Relaxed structures: CaY2AlO

In CaY2AlO, every Y atom was replaced by Sc, La or Lu. Each began in the structure of CaY2AlO, and the atoms and the lattice relaxed within its symmetry.

CaY2AlO (P4/mmm), relaxed in LDA (VASP):
{"group": "P4/mmm", "cell": {"a": 4.657, "c": 4.63}, "sites": [["Al", "1c", 0.5, 0.5, 0], ["Ca", "1a", 0, 0, 0], ["O", "1b", 0, 0, 0.5], ["Y", "2e", 0, 0.5, 0.5]]}

CaY2AlO (P4/mmm), relaxed in LAK (VASP):
{"group": "P4/mmm", "cell": {"a": 4.797, "c": 4.754}, "sites": [["Al", "1c", 0.5, 0.5, 0], ["Ca", "1a", 0, 0, 0], ["O", "1b", 0, 0, 0.5], ["Y", "2e", 0, 0.5, 0.5]]}

CaY2AlO (P4/mmm), relaxed in SCAN+rVV10 (VASP):
{"group": "P4/mmm", "cell": {"a": 4.736, "c": 4.708}, "sites": [["Al", "1c", 0.5, 0.5, 0], ["Ca", "1a", 0, 0, 0], ["O", "1b", 0, 0, 0.5], ["Y", "2e", 0, 0.5, 0.5]]}

CaY2AlO (P4/mmm), relaxed in HSE12s (our DFT code):
{"group": "P4/mmm", "cell": {"a": 4.743, "c": 4.716}, "sites": [["Al", "1c", 0.5, 0.5, 0], ["Ca", "1a", 0, 0, 0], ["O", "1b", 0, 0, 0.5], ["Y", "2e", 0, 0.5, 0.5]]}

CaY2AlO (P4/mmm), relaxed in AM05 (SIESTA):
{"group": "P4/mmm", "cell": {"a": 4.717, "c": 4.693}, "sites": [["Al", "1c", 0.5, 0.5, 0], ["Ca", "1a", 0, 0, 0], ["O", "1b", 0, 0, 0.5], ["Y", "2e", 0, 0.5, 0.5]]}

CaSc2AlO (P4/mmm), relaxed in PBEsol (our DFT code):
{"group": "P4/mmm", "cell": {"a": 4.402, "c": 4.61}, "sites": [["Al", "1c", 0.5, 0.5, 0], ["Ca", "1a", 0, 0, 0], ["O", "1b", 0, 0, 0.5], ["Sc", "2e", 0, 0.5, 0.5]]}

CaSc2AlO (P4/mmm), relaxed in LDA (VASP):
{"group": "P4/mmm", "cell": {"a": 4.356, "c": 4.562}, "sites": [["Al", "1c", 0.5, 0.5, 0], ["Ca", "1a", 0, 0, 0], ["O", "1b", 0, 0, 0.5], ["Sc", "2e", 0, 0.5, 0.5]]}

CaSc2AlO (P4/mmm), relaxed in LAK (VASP):
{"group": "P4/mmm", "cell": {"a": 4.487, "c": 4.675}, "sites": [["Al", "1c", 0.5, 0.5, 0], ["Ca", "1a", 0, 0, 0], ["O", "1b", 0, 0, 0.5], ["Sc", "2e", 0, 0.5, 0.5]]}

CaSc2AlO (P4/mmm), relaxed in SCAN+rVV10 (VASP):
{"group": "P4/mmm", "cell": {"a": 4.438, "c": 4.629}, "sites": [["Al", "1c", 0.5, 0.5, 0], ["Ca", "1a", 0, 0, 0], ["O", "1b", 0, 0, 0.5], ["Sc", "2e", 0, 0.5, 0.5]]}

CaSc2AlO (P4/mmm), relaxed in HSE06 (our DFT code):
{"group": "P4/mmm", "cell": {"a": 4.441, "c": 4.64}, "sites": [["Al", "1c", 0.5, 0.5, 0], ["Ca", "1a", 0, 0, 0], ["O", "1b", 0, 0, 0.5], ["Sc", "2e", 0, 0.5, 0.5]]}

CaSc2AlO (P4/mmm), relaxed in HSE12s (our DFT code):
{"group": "P4/mmm", "cell": {"a": 4.437, "c": 4.643}, "sites": [["Al", "1c", 0.5, 0.5, 0], ["Ca", "1a", 0, 0, 0], ["O", "1b", 0, 0, 0.5], ["Sc", "2e", 0, 0.5, 0.5]]}

CaSc2AlO (P4/mmm), relaxed in AM05 (SIESTA):
{"group": "P4/mmm", "cell": {"a": 4.415, "c": 4.629}, "sites": [["Al", "1c", 0.5, 0.5, 0], ["Ca", "1a", 0, 0, 0], ["O", "1b", 0, 0, 0.5], ["Sc", "2e", 0, 0.5, 0.5]]}

CaLa2AlO (P4/mmm), relaxed in PBEsol (our DFT code):
{"group": "P4/mmm", "cell": {"a": 4.994, "c": 4.746}, "sites": [["Al", "1c", 0.5, 0.5, 0], ["Ca", "1a", 0, 0, 0], ["La", "2e", 0, 0.5, 0.5], ["O", "1b", 0, 0, 0.5]]}

CaLa2AlO (P4/mmm), relaxed in LDA (VASP):
{"group": "P4/mmm", "cell": {"a": 4.95, "c": 4.692}, "sites": [["Al", "1c", 0.5, 0.5, 0], ["Ca", "1a", 0, 0, 0], ["La", "2e", 0, 0.5, 0.5], ["O", "1b", 0, 0, 0.5]]}

CaLa2AlO (P4/mmm), relaxed in LAK (VASP):
{"group": "P4/mmm", "cell": {"a": 5.143, "c": 4.817}, "sites": [["Al", "1c", 0.5, 0.5, 0], ["Ca", "1a", 0, 0, 0], ["La", "2e", 0, 0.5, 0.5], ["O", "1b", 0, 0, 0.5]]}

CaLa2AlO (P4/mmm), relaxed in SCAN+rVV10 (VASP):
{"group": "P4/mmm", "cell": {"a": 5.039, "c": 4.787}, "sites": [["Al", "1c", 0.5, 0.5, 0], ["Ca", "1a", 0, 0, 0], ["La", "2e", 0, 0.5, 0.5], ["O", "1b", 0, 0, 0.5]]}

CaLa2AlO (P4/mmm), relaxed in HSE06 (our DFT code):
{"group": "P4/mmm", "cell": {"a": 5.061, "c": 4.793}, "sites": [["Al", "1c", 0.5, 0.5, 0], ["Ca", "1a", 0, 0, 0], ["La", "2e", 0, 0.5, 0.5], ["O", "1b", 0, 0, 0.5]]}

CaLa2AlO (P4/mmm), relaxed in HSE12s (our DFT code):
{"group": "P4/mmm", "cell": {"a": 5.071, "c": 4.778}, "sites": [["Al", "1c", 0.5, 0.5, 0], ["Ca", "1a", 0, 0, 0], ["La", "2e", 0, 0.5, 0.5], ["O", "1b", 0, 0, 0.5]]}

CaLa2AlO (P4/mmm), relaxed in AM05 (SIESTA):
{"group": "P4/mmm", "cell": {"a": 5.027, "c": 4.749}, "sites": [["Al", "1c", 0.5, 0.5, 0], ["Ca", "1a", 0, 0, 0], ["La", "2e", 0, 0.5, 0.5], ["O", "1b", 0, 0, 0.5]]}

CaLu2AlO (P4/mmm), relaxed in PBEsol (our DFT code):
{"group": "P4/mmm", "cell": {"a": 4.584, "c": 4.648}, "sites": [["Al", "1c", 0.5, 0.5, 0], ["Ca", "1a", 0, 0, 0], ["Lu", "2e", 0, 0.5, 0.5], ["O", "1b", 0, 0, 0.5]]}

CaLu2AlO (P4/mmm), relaxed in LDA (VASP):
{"group": "P4/mmm", "cell": {"a": 4.537, "c": 4.597}, "sites": [["Al", "1c", 0.5, 0.5, 0], ["Ca", "1a", 0, 0, 0], ["Lu", "2e", 0, 0.5, 0.5], ["O", "1b", 0, 0, 0.5]]}

CaLu2AlO (P4/mmm), relaxed in LAK (VASP):
{"group": "P4/mmm", "cell": {"a": 4.665, "c": 4.741}, "sites": [["Al", "1c", 0.5, 0.5, 0], ["Ca", "1a", 0, 0, 0], ["Lu", "2e", 0, 0.5, 0.5], ["O", "1b", 0, 0, 0.5]]}

CaLu2AlO (P4/mmm), relaxed in SCAN+rVV10 (VASP):
{"group": "P4/mmm", "cell": {"a": 4.591, "c": 4.646}, "sites": [["Al", "1c", 0.5, 0.5, 0], ["Ca", "1a", 0, 0, 0], ["Lu", "2e", 0, 0.5, 0.5], ["O", "1b", 0, 0, 0.5]]}

CaLu2AlO (P4/mmm), relaxed in HSE06 (our DFT code):
{"group": "P4/mmm", "cell": {"a": 4.648, "c": 4.712}, "sites": [["Al", "1c", 0.5, 0.5, 0], ["Ca", "1a", 0, 0, 0], ["Lu", "2e", 0, 0.5, 0.5], ["O", "1b", 0, 0, 0.5]]}

CaLu2AlO (P4/mmm), relaxed in HSE12s (our DFT code):
{"group": "P4/mmm", "cell": {"a": 4.652, "c": 4.712}, "sites": [["Al", "1c", 0.5, 0.5, 0], ["Ca", "1a", 0, 0, 0], ["Lu", "2e", 0, 0.5, 0.5], ["O", "1b", 0, 0, 0.5]]}

CaLu2AlO (P4/mmm), relaxed in AM05 (SIESTA):
{"group": "P4/mmm", "cell": {"a": 4.596, "c": 4.652}, "sites": [["Al", "1c", 0.5, 0.5, 0], ["Ca", "1a", 0, 0, 0], ["Lu", "2e", 0, 0.5, 0.5], ["O", "1b", 0, 0, 0.5]]}

CaLu2AlO (P4/mmm), held on the lattice of CaY2AlO, relaxed in r2SCAN (our DFT code):
{"group": "P4/mmm", "cell": {"a": 4.75, "c": 4.712}, "sites": [["Al", "1c", 0.5, 0.5, 0], ["Ca", "1a", 0, 0, 0], ["Lu", "2e", 0, 0.5, 0.5], ["O", "1b", 0, 0, 0.5]]}

CaLu2AlO (P4/mmm), held on the lattice of CaY2AlO, relaxed in PBEsol (our DFT code):
{"group": "P4/mmm", "cell": {"a": 4.703, "c": 4.678}, "sites": [["Al", "1c", 0.5, 0.5, 0], ["Ca", "1a", 0, 0, 0], ["Lu", "2e", 0, 0.5, 0.5], ["O", "1b", 0, 0, 0.5]]}

CaLu2AlO (P4/mmm), held on the lattice of CaY2AlO, relaxed in LDA (VASP):
{"group": "P4/mmm", "cell": {"a": 4.657, "c": 4.631}, "sites": [["Al", "1c", 0.5, 0.5, 0], ["Ca", "1a", 0, 0, 0], ["Lu", "2e", 0, 0.5, 0.5], ["O", "1b", 0, 0, 0.5]]}

CaLu2AlO (P4/mmm), held on the lattice of CaY2AlO, relaxed in LAK (VASP):
{"group": "P4/mmm", "cell": {"a": 4.797, "c": 4.754}, "sites": [["Al", "1c", 0.5, 0.5, 0], ["Ca", "1a", 0, 0, 0], ["Lu", "2e", 0, 0.5, 0.5], ["O", "1b", 0, 0, 0.5]]}

CaLu2AlO (P4/mmm), held on the lattice of CaY2AlO, relaxed in SCAN+rVV10 (VASP):
{"group": "P4/mmm", "cell": {"a": 4.736, "c": 4.708}, "sites": [["Al", "1c", 0.5, 0.5, 0], ["Ca", "1a", 0, 0, 0], ["Lu", "2e", 0, 0.5, 0.5], ["O", "1b", 0, 0, 0.5]]}

CaLu2AlO (P4/mmm), held on the lattice of CaY2AlO, relaxed in HSE06 (our DFT code):
{"group": "P4/mmm", "cell": {"a": 4.745, "c": 4.719}, "sites": [["Al", "1c", 0.5, 0.5, 0], ["Ca", "1a", 0, 0, 0], ["Lu", "2e", 0, 0.5, 0.5], ["O", "1b", 0, 0, 0.5]]}

CaLu2AlO (P4/mmm), held on the lattice of CaY2AlO, relaxed in HSE12s (our DFT code):
{"group": "P4/mmm", "cell": {"a": 4.743, "c": 4.716}, "sites": [["Al", "1c", 0.5, 0.5, 0], ["Ca", "1a", 0, 0, 0], ["Lu", "2e", 0, 0.5, 0.5], ["O", "1b", 0, 0, 0.5]]}

CaLu2AlO (P4/mmm), held on the lattice of CaY2AlO, relaxed in AM05 (SIESTA):
{"group": "P4/mmm", "cell": {"a": 4.717, "c": 4.693}, "sites": [["Al", "1c", 0.5, 0.5, 0], ["Ca", "1a", 0, 0, 0], ["Lu", "2e", 0, 0.5, 0.5], ["O", "1b", 0, 0, 0.5]]}
